Relaxed structures: Au3Cu7

One point defect at a time was put into Au3Cu7: Cu vacancy (site 4 of 4); Cu-on-Au antisite (next to 2 Au and 10 Cu). The perfect cell has 30 atoms. Its lattice was held, and the atoms relaxed.

Au3Cu7 (P-1), relaxed in r2SCAN:
{"group": "P-1", "cell": {"a": 3.762, "b": 5.334, "c": 7.069, "alpha": 101.75, "beta": 105.43, "gamma": 90.0}, "sites": [["Au", "1c", 0, 0.5, 0], ["Au", "2i", 0.1953, 0.1104, 0.3909], ["Cu", "1a", 0, 0, 0], ["Cu", "2i", 0.1998, 0.6004, 0.3994], ["Cu", "2i", 0.4009, 0.694, 0.8016], ["Cu", "2i", 0.4034, 0.1969, 0.8063]]}

Au3Cu7 (P-1), relaxed in PBEsol:
{"group": "P-1", "cell": {"a": 3.738, "b": 5.298, "c": 7.026, "alpha": 101.53, "beta": 105.43, "gamma": 90.0}, "sites": [["Au", "1c", 0, 0.5, 0], ["Au", "2i", 0.1954, 0.1094, 0.3911], ["Cu", "1a", 0, 0, 0], ["Cu", "2i", 0.1997, 0.6004, 0.3994], ["Cu", "2i", 0.4007, 0.6941, 0.8012], ["Cu", "2i", 0.403, 0.1973, 0.8058]]}

A neutral Cu vacancy (site 4 of 4) in Au3Cu7 (P-1), 30-atom cell, relaxed in r2SCAN:
29
Lattice="1.1501 3.7617 -5.2086 -6.8139 -1.8808 -0.0299 -1.1501 7.5234 5.2086" pbc="T T T"
Cu -4.676 3.744 -3.634
Cu -2.051 3.758 -3.118
Au 0.546 3.706 -2.645
Cu -3.642 1.857 -2.089
Cu -3.633 5.665 -2.085
Cu -1.017 1.865 -1.585
Cu -1.001 5.643 -1.598
Cu -5.26 -0.004 -1.066
Cu -5.263 3.746 -1.061
Cu -5.264 7.546 -1.06
Au -2.547 3.756 -0.576
Au -2.515 -0.048 -0.535
Au -2.501 7.578 -0.544
Cu -0.003 3.746 -0.018
Cu -6.791 5.646 -0.05
Au -4.284 1.868 0.566
Au -4.266 5.66 0.554
Au -4.267 9.402 0.573
Cu -1.558 1.864 1.036
Cu -1.537 5.656 1.003
Cu -5.816 3.776 1.555
Cu -5.814 7.526 1.553
Cu -3.184 3.77 2.087
Cu -3.188 7.523 2.095
Au -7.381 1.885 2.565
Au -0.593 7.573 2.553
Cu -4.791 5.642 3.119
Cu -2.133 5.659 3.587
Cu -7.954 5.653 5.161

A neutral Cu vacancy (site 4 of 4) in Au3Cu7 (P-1), 30-atom cell, relaxed in PBEsol:
29
Lattice="1.1321 3.7377 -5.1761 -6.7729 -1.8688 -0.0442 -1.1321 7.4754 5.1761" pbc="T T T"
Cu -4.655 3.719 -3.623
Cu -2.046 3.732 -3.104
Au 0.535 3.682 -2.629
Cu -3.627 1.844 -2.082
Cu -3.614 5.629 -2.081
Cu -1.02 1.852 -1.58
Cu -1 5.607 -1.59
Cu -5.229 -0.006 -1.071
Cu -5.232 3.722 -1.068
Cu -5.226 7.5 -1.071
Au -2.536 3.732 -0.573
Au -2.504 -0.048 -0.531
Au -2.489 7.531 -0.54
Cu -6.75 5.616 -0.064
Cu -0.002 3.722 -0.019
Au -4.253 1.855 0.55
Au -4.235 5.625 0.536
Au -4.237 9.342 0.559
Cu -1.549 1.853 1.028
Cu -1.528 5.619 0.997
Cu -5.775 3.753 1.532
Cu -5.776 7.478 1.528
Cu -3.16 3.747 2.069
Cu -3.166 7.475 2.077
Au -7.33 1.873 2.534
Au -0.585 7.525 2.536
Cu -4.755 5.608 3.09
Cu -2.112 5.623 3.566
Cu -7.895 5.611 5.114

A neutral Cu-on-Au antisite (next to 2 Au and 10 Cu) in Au3Cu7 (P-1), 30-atom cell, relaxed in r2SCAN:
30
Lattice="1.1501 3.7617 -5.2086 -6.8139 -1.8808 -0.0299 -1.1501 7.5234 5.2086" pbc="T T T"
Cu -4.624 3.707 -3.66
Cu -2.054 3.687 -3.162
Au -6.232 1.87 -2.621
Au -6.232 5.641 -2.634
Cu -3.6 1.863 -2.172
Cu -3.627 5.65 -2.094
Cu -1.004 1.863 -1.577
Cu -1.013 5.649 -1.592
Cu -5.248 -0.043 -1.019
Cu -5.265 3.758 -1.05
Cu -5.256 7.572 -1.024
Au -2.566 -0.047 -0.564
Au -2.545 3.753 -0.591
Au -2.583 7.583 -0.561
Cu -0.001 3.746 0.004
Cu -0.014 7.541 -0.006
Cu -6.757 9.404 -0.012
Cu -4.257 9.408 0.526
Au -4.273 1.867 0.559
Au -4.282 5.654 0.56
Cu -1.543 1.86 1.023
Cu -1.555 5.653 1.01
Cu -1.573 9.412 1.037
Cu -5.778 7.574 1.539
Cu -5.815 3.764 1.565
Cu -3.185 3.764 2.081
Cu -3.214 7.591 2.054
Au -0.581 7.533 2.597
Cu -4.81 5.659 3.121
Cu -2.148 5.652 3.608

A neutral Cu-on-Au antisite (next to 2 Au and 10 Cu) in Au3Cu7 (P-1), 30-atom cell, relaxed in PBEsol:
30
Lattice="1.1321 3.7377 -5.1761 -6.7729 -1.8688 -0.0442 -1.1321 7.4754 5.1761" pbc="T T T"
Cu -4.604 3.686 -3.647
Cu -2.047 3.671 -3.145
Au -6.203 1.858 -2.62
Au -6.2 5.605 -2.634
Cu -3.588 1.852 -2.158
Cu -3.609 5.614 -2.09
Cu -1.003 1.85 -1.569
Cu -1.013 5.614 -1.585
Cu -5.232 3.734 -1.059
Cu -5.215 -0.04 -1.03
Cu -5.222 7.52 -1.035
Au -2.553 -0.046 -0.561
Au -2.532 3.729 -0.588
Au -2.569 7.533 -0.559
Cu -0.001 3.723 0.004
Cu -0.013 7.492 -0.007
Cu -6.72 9.343 -0.027
Au -4.244 1.856 0.54
Au -4.252 5.617 0.54
Cu -4.229 9.347 0.513
Cu -1.537 1.849 1.017
Cu -1.548 5.617 1.004
Cu -1.562 9.351 1.028
Cu -5.774 3.74 1.544
Cu -5.739 7.523 1.52
Cu -3.187 7.535 2.038
Cu -3.161 3.741 2.062
Au -0.57 7.486 2.58
Cu -4.77 5.622 3.092
Cu -2.129 5.616 3.582
